Relaxed structures: Cd3HgSTe2Se

One point defect at a time was put into Cd3HgSTe2Se: Se vacancy; Hg vacancy. The perfect cell has 32 atoms. Its lattice was held, and the atoms relaxed.

Cd3HgSTe2Se (Cm), relaxed in r2SCAN:
{"group": "Cm", "cell": {"a": 8.909, "b": 8.919, "c": 6.261, "beta": 90.26}, "sites": [["Cd", "2a", 0.0065, 0, 0.4619], ["Cd", "4b", 0.2479, 0.2408, 0.0244], ["Hg", "2a", 0.002, 0.5, 0.4961], ["S", "2a", 0.2527, 0, 0.2507], ["Se", "2a", 0.2487, 0.5, 0.2429], ["Te", "4b", 0.4972, 0.2568, 0.7498]]}

A neutral Se vacancy in Cd3HgSTe2Se (Cm), 32-atom cell, relaxed in r2SCAN:
31
Lattice="-0.0344 0.0199 -10.8654 0.0255 10.2845 3.603 8.8939 5.1644 -3.603" pbc="T T T"
Te 2.373 6.448 -9.957
Te 4.522 10.17 -9.957
Hg 7.186 6.15 -9.885
Te 0.064 2.532 -9.836
Te 6.759 14.127 -9.836
Cd 4.24 4.644 -8.967
Cd 7.018 9.455 -8.967
Cd 2.098 9.088 -8.895
S 0.2 5.21 -6.37
S 4.507 12.671 -6.37
Se 2.22 9.018 -6.252
Te 4.583 5.033 -6.247
Te 6.852 8.963 -6.247
Hg 4.417 7.749 -5.561
Cd 2.166 3.785 -5.37
Cd 6.725 11.681 -5.37
Cd 0.196 7.534 -5.264
Cd 2.493 11.512 -5.264
S 4.397 7.761 -2.798
Se 2.203 3.891 -2.666
Se 6.651 11.596 -2.666
Te 0.017 8.032 -2.55
Te 1.972 11.418 -2.55
Cd 6.478 6.559 -2.202
Hg 4.362 2.556 -1.884
Cd 2.276 6.5 -1.941
Cd 4.428 10.228 -1.941
Hg 8.887 10.394 -1.884
Cd 0.224 2.26 -1.803
Cd 7.074 14.125 -1.803
S 0.169 10.202 0.922

A neutral Se vacancy in Cd3HgSTe2Se (Cm), 32-atom cell, relaxed in PBEsol:
31
Lattice="-0.0222 0.0128 -10.7658 0.0148 10.1833 3.5764 8.8116 5.1045 -3.5764" pbc="T T T"
Hg 7.295 5.98 -9.921
Te 2.332 6.383 -9.873
Te 4.465 10.076 -9.873
Te 0.069 2.512 -9.773
Te 6.686 13.972 -9.773
Cd 4.218 4.622 -8.908
Cd 6.933 9.324 -8.908
Cd 2.08 8.991 -8.806
S 0.195 5.154 -6.301
S 4.46 12.542 -6.301
Te 4.538 4.981 -6.2
Se 2.21 8.916 -6.185
Te 6.782 8.867 -6.2
Hg 4.387 7.659 -5.424
Cd 2.157 3.734 -5.327
Cd 6.671 11.553 -5.327
Cd 0.17 7.478 -5.225
Cd 2.435 11.402 -5.225
S 4.371 7.668 -2.743
Se 2.185 3.851 -2.647
Se 6.583 11.47 -2.647
Te 0.008 7.998 -2.524
Te 1.904 11.282 -2.524
Cd 6.436 6.476 -2.056
Cd 2.243 6.437 -1.926
Cd 4.374 10.127 -1.926
Cd 0.21 2.234 -1.809
Hg 4.322 2.534 -1.794
Hg 8.793 10.277 -1.794
Cd 6.997 13.989 -1.809
S 0.166 10.096 0.872

A neutral Hg vacancy in Cd3HgSTe2Se (Cm), 32-atom cell, relaxed in r2SCAN:
31
Lattice="-0.0344 0.0199 -10.8654 0.0255 10.2845 3.603 8.8939 5.1644 -3.603" pbc="T T T"
Te 6.676 3.917 -13.538
Hg 4.364 2.63 -12.601
Hg 8.824 10.355 -12.601
Se 6.747 6.404 -9.96
Te -0.029 2.544 -9.935
S 4.42 2.613 -9.932
S 8.867 10.314 -9.932
Cd 4.588 5.11 -9.185
Cd 6.788 8.92 -9.185
Te 4.393 5.056 -6.336
Se 2.222 9.016 -6.311
Te 6.737 9.116 -6.336
Cd 1.984 3.798 -5.402
Cd 0.096 7.578 -5.427
Hg 4.44 7.736 -5.415
Cd 2.405 11.577 -5.427
Cd 6.622 11.832 -5.402
S 4.44 7.736 -2.752
Se 2.183 3.887 -2.711
Te 0.072 8.067 -2.655
Te 1.969 11.353 -2.655
Se 6.644 11.615 -2.711
Cd 2.299 6.487 -1.964
Cd 4.451 10.214 -1.964
Cd 0.079 2.378 -1.9
Cd 6.899 14.191 -1.9
Cd 6.459 6.57 -1.681
Te 2.263 6.468 0.89
S 0.037 10.278 0.903
Te 4.449 10.254 0.89
Cd 2.026 9.129 1.896

A neutral Hg vacancy in Cd3HgSTe2Se (Cm), 32-atom cell, relaxed in PBEsol:
31
Lattice="-0.0222 0.0128 -10.7658 0.0148 10.1833 3.5764 8.8116 5.1045 -3.5764" pbc="T T T"
Te 6.626 3.865 -13.423
Hg 4.331 2.594 -12.468
Hg 8.745 10.24 -12.468
Se 6.734 6.304 -9.873
Te -0.019 2.513 -9.847
S 4.389 2.577 -9.841
S 8.789 10.198 -9.841
Cd 4.562 5.058 -9.107
Cd 6.727 8.808 -9.107
Te 4.358 5 -6.284
Se 2.203 8.92 -6.25
Te 6.676 9.013 -6.284
Cd 1.978 3.741 -5.361
Cd 0.094 7.5 -5.359
Cd 2.378 11.457 -5.359
Cd 6.576 11.704 -5.361
Hg 4.397 7.653 -5.347
Se 2.166 3.845 -2.687
S 4.391 7.657 -2.725
Se 6.58 11.49 -2.687
Te 0.068 8.038 -2.616
Te 1.9 11.21 -2.616
Cd 0.079 2.347 -1.885
Cd 2.255 6.426 -1.95
Cd 4.389 10.121 -1.95
Cd 6.833 14.046 -1.885
Cd 6.398 6.498 -1.674
Te 2.239 6.401 0.88
Te 4.403 10.148 0.88
S 0.036 10.171 0.865
Cd 2.003 9.035 1.877
